Relaxed structures: Ge2As2Te5

Biaxial strain was applied to Ge2As2Te5 in the (0001) plane. Positive strain is tensile. Indices refer to the conventional cell of the ordered crystal (P-3m1). The atoms and the rest of the lattice relaxed, so that the only stress is the imposed one.

Ge2As2Te5 (P-3m1), -1% biaxial strain in the (0001) plane, relaxed in LDA (GPAW):
{"group": "P-3m1", "cell": {"a": 4.024, "c": 16.368}, "sites": [["As", "2c", 0, 0, 0.1783], ["Ge", "2d", "1/3", "2/3", 0.6065], ["Te", "1b", 0, 0, 0.5], ["Te", "2d", "1/3", "2/3", 0.2895], ["Te", "2d", "1/3", "2/3", 0.9166]]}

Ge2As2Te5 (P-3m1), -2% biaxial strain in the (0001) plane, relaxed in LDA (GPAW):
{"group": "P-3m1", "cell": {"a": 3.983, "c": 16.544}, "sites": [["As", "2c", 0, 0, 0.1792], ["Ge", "2d", "1/3", "2/3", 0.6062], ["Te", "1b", 0, 0, 0.5], ["Te", "2d", "1/3", "2/3", 0.2902], ["Te", "2d", "1/3", "2/3", 0.9155]]}

Ge2As2Te5 (P-3m1), -3% biaxial strain in the (0001) plane, relaxed in LDA (GPAW):
{"group": "P-3m1", "cell": {"a": 3.942, "c": 16.666}, "sites": [["As", "2c", 0, 0, 0.1778], ["Ge", "2d", "1/3", "2/3", 0.6066], ["Te", "1b", 0, 0, 0.5], ["Te", "2d", "1/3", "2/3", 0.2894], ["Te", "2d", "1/3", "2/3", 0.9184]]}

Ge2As2Te5 (P-3m1), -3% biaxial strain in the (0001) plane, other dimensions held, relaxed in LDA (GPAW):
{"group": "P-3m1", "cell": {"a": 3.942, "c": 16.19}, "sites": [["As", "2c", 0, 0, 0.1754], ["Ge", "2d", "1/3", "2/3", 0.6074], ["Te", "1b", 0, 0, 0.5], ["Te", "2d", "1/3", "2/3", 0.2877], ["Te", "2d", "1/3", "2/3", 0.9229]]}
